Relaxed structures: HfNi2Si2

In HfNi2Si2, one Ni atom in 10 was replaced by Al or Pt. All runs used one cell of 25 atoms, in which the atoms and the lattice relaxed.

Pt substituting for Ni in HfNi2Si2 (I4/mmm), 1 in 10, relaxed in r2SCAN (VASP):
{"group": "I-4", "cell": {"a": 8.373, "c": 9.678}, "sites": [["Hf", "2a", 0, 0, 0], ["Hf", "8g", 0.0987, 0.7006, 0.4986], ["Ni", "2c", 0, 0.5, 0.25], ["Ni", "8g", 0.0963, 0.2008, 0.2515], ["Ni", "8g", 0.1006, 0.1986, 0.7496], ["Pt", "2d", 0, 0.5, 0.75], ["Si", "4e", 0, 0, 0.3813], ["Si", "8g", 0.1009, 0.6994, 0.1202], ["Si", "8g", 0.1051, 0.7108, 0.8841]]}
